KYPt2Bi2 (Pmm2)

This crystal was derived from KYPt2Sb2 (Pmm2; itself made from SrPtSb by substitution) by replacing Sb by Bi.

How was it computed?
PBE: plane-wave DFT (VASP), gave the structure
PET-MAD-S 1.6: machine-learned potential, relaxed for itself

Computing times, on virtual CPUs of a shared server
Method | k-points | One run
PBE (VASP) | 8×10×5 | 5.6 min on 1 CPU
r2SCAN (VASP) | 8×10×5 | 9.8 min on 2 CPUs
PET-MAD-S 1.6 | n/a | under 1 s on 1 CPU
One run is the wall time to compute the 6-atom cell from scratch, at fixed geometry with those k-points, plus any analysis of its bands, orbitals and charges, which differs between methods.

A machine-learned potential finds that this structure, once disturbed, distorts and gains at least 37 meV per atom. The density of states is a broadened average over interpolated bands, and can be 20% or more from the value at the Fermi level itself.

Where are the atoms?
data_KYPt2Bi2
_symmetry_space_group_name_H-M 'Pmm2'
_symmetry_Int_Tables_number 25
_cell_length_a 3.698
_cell_length_b 4.956
_cell_length_c 8.594
_cell_angle_alpha 90
_cell_angle_beta 90
_cell_angle_gamma 90
loop_
_atom_site_label
_atom_site_fract_x
_atom_site_fract_y
_atom_site_fract_z
K1 0 0.5 0.5055
Y1 0 0 0.007
Bi1 0.5 0 0.6857
Bi2 0.5 0.5 0.1663
Pt1 0.5 0.5 0.8542
Pt2 0.5 0 0.2814

What is known of its stability?
At 0 K, PET-MAD-S 1.6 finds it unstable, with imaginary vibration at the zone centre (down to 28i cm⁻¹).

What does the calculation predict?
Property | Method and value
Formation energy (eV/atom) | PBE gives −0.488, PET-MAD-S 1.6 gives −0.540
Volume per atom (Å³) | PBE gives 26.25, PET-MAD-S 1.6 gives 26.80
Density of states at E_F (states/eV per atom) | PBE gives 0.30

It has no band gap in PBE, and the states at the Fermi level are mainly Pt d and Bi p.